Relaxed structures: TiCo2Mn

Films of TiCo2Mn with (110) faces were cut to different thicknesses. Each has the bulk's composition, and bare surfaces. The in-plane lattice was held at the bulk's, and all atoms relaxed.

The (110) surface of TiCo2Mn (Fm-3m), 4.1 Å film, spin-polarized, relaxed in PBE (Quantum ESPRESSO) (doubtful):
8
Lattice="4.1359 0 0 0 5.849 0 0 0 15.0644" pbc="T T F"
Mn 2.068 2.925 6.447
Ti 2.068 0 6.47
Co 0 1.54 6.703
Co 0 4.309 6.703
Co 2.068 1.385 8.362
Co 2.068 4.465 8.362
Mn 0 0 8.617
Ti 0 2.925 8.595

The (110) surface of TiCo2Mn (Fm-3m), 6.2 Å film, spin-polarized, relaxed in PBE (Quantum ESPRESSO) (doubtful):
12
Lattice="4.1359 0 0 0 5.849 0 0 0 17.1289" pbc="T T F"
Mn 2.068 2.925 6.443
Ti 2.068 0 6.497
Co 0 1.456 6.655
Co 0 4.393 6.655
Mn 0 0 8.564
Co 2.068 1.422 8.564
Ti 0 2.925 8.564
Co 2.068 4.427 8.564
Co 0 1.456 10.474
Co 0 4.393 10.474
Ti 2.068 0 10.632
Mn 2.068 2.925 10.686

The (110) surface of TiCo2Mn (Fm-3m), 8.3 Å film, spin-polarized, relaxed in PBE (Quantum ESPRESSO) (doubtful):
16
Lattice="4.1359 0 0 0 5.849 0 0 0 19.1933" pbc="T T F"
Mn 2.068 2.925 6.43
Ti 2.068 0 6.456
Co 0 1.459 6.681
Co 0 4.39 6.681
Co 2.068 1.443 8.545
Co 2.068 4.406 8.545
Mn 0 0 8.576
Ti 0 2.925 8.573
Ti 2.068 0 10.62
Co 0 1.482 10.648
Mn 2.068 2.925 10.617
Co 0 4.367 10.648
Co 2.068 1.466 12.512
Co 2.068 4.383 12.512
Ti 0 2.925 12.737
Mn 0 0 12.764
